SrAuZn (Imma)

SrAuZn was derived from SrRhZn (Imma) by replacing Rh by Au.

The geometry is from r2SCAN (our DFT code, 500 eV cutoff) under symmetry constraints. Values from PBEsol (our DFT code) follow a separate relaxation.

Computing times, on virtual CPUs of a shared AMD EPYC server
Method | k-points | One run
r2SCAN (our DFT code) | 8×8×8 | 84 s on 1 CPU
PBEsol (our DFT code) | 8×8×8 | 58 s on 1 CPU
MS-B86bl (VASP) | 8×8×8 | not given
revTPSS (VASP) | 8×8×8 | not given
HSE06 (our DFT code) | 7×7×7 | 76 s on 6 CPUs
HISS+SOC (our DFT code) | 7×7×7 | 2.7 min on 16 CPUs
One run is the wall time to compute the 6-atom cell from scratch, at fixed geometry with those k-points, plus any analysis of its bands, orbitals and charges, which differs between methods.

The plasma energy is the unscreened one, from the bands' slopes on the Fermi surface, which was sampled on a fine grid of its own, and not on the k-mesh. It is not the plasmon's energy, which is shifted by transitions between bands. Among metals that have been measured, Drude fits to optical data mostly come within 10% of such values for simple and noble metals. They are up to about 40% lower for transition metals and their compounds, and lower still for strongly correlated ones. The mean over directions is a root mean square. Spin-orbit coupling can matter with Au: in tests on metals with 5d elements, it lowered the plasma energy by 5% typically and 17% at most. The resistivity is only the part that phonons cause in a perfect, ordered crystal, by the Boltzmann equation with harmonic phonons and no thermal expansion. In tests, half of 74 compounds measured 1.1 to 2 times r2SCAN's value, or 1.2 to 2.1 times PBEsol's, in part from their defects. A quarter measured more, carbides often several times as much, and a few about a third less than was computed. Spin-orbit coupling is left out, and can matter with Au: in tests with Ta, W, Re, Ir and Pt, leaving it out put the resistivity 4 to 36% low. The mean over directions is the inverse of the mean conductivity, and is near a polycrystal's value.

data_SrAuZn
_symmetry_space_group_name_H-M 'Imma'
_symmetry_Int_Tables_number 74
_cell_length_a 5.499
_cell_length_b 6.042
_cell_length_c 8.063
_cell_angle_alpha 90
_cell_angle_beta 90
_cell_angle_gamma 90
loop_
_atom_site_label
_atom_site_fract_x
_atom_site_fract_y
_atom_site_fract_z
Zn1 0.25 0.25 0.25
Sr1 0 0.25 0.6235
Au1 0 0 0

At 0 K, r2SCAN finds no imaginary vibration in a supercell of 48 atoms, though the machine-learned potential PET-OMat-S finds a vibration that is very soft or unstable.

Method | Formation energy (eV/atom) | Volume per atom (Å³) | Resistivity from phonons at 300 K (mean over directions), in μΩ cm | Drude plasma energy (mean over directions), in eV
r2SCAN | −0.460 | 22.32 | 39.9 | 5.57
PBEsol | −0.432 | 21.56 | 26.8 | 5.44

It has no band gap in r2SCAN. It has none in HSE06 or HISS+SOC either.